Computed properties of Cs2N3Cl (P4/mbm)

This crystal was derived from Cs2N3Br (P4/mbm) by replacing Br by Cl.

How was it computed?
r2SCAN: meta-GGA DFT (VASP), gave the structure
HSE06: hybrid DFT (VASP), at the r2SCAN geometry
PBEsol: plane-wave DFT (VASP), relaxed for itself

Computing times, on virtual CPUs of a shared AMD EPYC server
Method | k-points | One run
r2SCAN (VASP) | 4×4×3 | not given
PBEsol (VASP) | 4×4×3 | not given
rSCAN (Quantum ESPRESSO) | 4×4×3 | 8.8 min on 4 CPUs
TASK (VASP) | 4×4×3 | not given
HSE06 (VASP) | 3×3×2 | not given
One run is the wall time to compute the 12-atom cell from scratch, at fixed geometry with those k-points, plus any analysis of its bands, orbitals and charges, which differs between methods. Semilocal runs correct the energies, forces and stresses of HSE06 (VASP) for a coarse k-mesh, and a single run's time leaves them out.

The HSE06 k-mesh is coarse, which can put its gap about 0.05 eV off.

Where are the atoms?
The crystal is tetragonal (P4/mbm). Its primitive cell in JSON:
{"lattice_angstrom": [[6.2087, 0.0, 0.0], [0.0, 6.2087, 0.0], [0.0, 0.0, 8.1678]], "species": ["N", "N", "N", "N", "N", "N", "Cl", "Cl", "Cs", "Cs", "Cs", "Cs"], "fractional": [[0.0, 0.5, 0.5], [0.5, 0.0, 0.5], [0.1347, 0.6347, 0.5], [0.8653, 0.3653, 0.5], [0.3653, 0.1347, 0.5], [0.6347, 0.8653, 0.5], [0.0, 0.5, 0.0], [0.5, 0.0, 0.0], [0.0, 0.0, 0.2391], [0.0, 0.0, 0.7609], [0.5, 0.5, 0.7609], [0.5, 0.5, 0.2391]]}

What does the calculation predict?
Band gap (eV): r2SCAN gives 4.44, HSE06 gives 5.25, PBEsol gives 3.97
Formation energy (eV/atom): r2SCAN gives −0.901, PBEsol gives −0.834
Volume per atom (Å³): r2SCAN gives 26.24, PBEsol gives 25.24
Mean static permittivity: PBEsol gives 7.7

In r2SCAN the gap is direct; the valence edge is mainly N p; the conduction edge is mainly N p and Cs d.

What is known of its stability?
At 0 K, PBEsol finds no imaginary vibration at the zone centre.